Relaxed structures: MoN

Biaxial strain was applied to MoN in the (11-20) plane. Positive strain is tensile. The atoms and the rest of the lattice relaxed, so that the only stress is the imposed one.

MoN (P63/mmc), -0.75% biaxial strain in the (11-20) plane, relaxed in PBE (VASP):
{"group": "Cmcm", "cell": {"a": 2.878, "b": 4.919, "c": 5.643}, "sites": [["Mo", "4a", 0, 0, 0], ["N", "4c", 0, 0.3351, 0.25]]}

MoN (P63/mmc), -1.5% biaxial strain in the (11-20) plane, relaxed in PBE (VASP):
{"group": "Cmcm", "cell": {"a": 2.895, "b": 4.882, "c": 5.6}, "sites": [["Mo", "4a", 0, 0, 0], ["N", "4c", 0, 0.337, 0.25]]}

MoN (P63/mmc), -2.25% biaxial strain in the (11-20) plane, relaxed in PBE (VASP):
{"group": "Cmcm", "cell": {"a": 2.913, "b": 4.845, "c": 5.557}, "sites": [["Mo", "4a", 0, 0, 0], ["N", "4c", 0, 0.3389, 0.25]]}

MoN (P63/mmc), -2.25% biaxial strain in the (11-20) plane, other dimensions held, relaxed in PBE (VASP):
{"group": "Cmcm", "cell": {"a": 2.862, "b": 4.845, "c": 5.557}, "sites": [["Mo", "4a", 0, 0, 0], ["N", "4c", 0, 0.3366, 0.25]]}
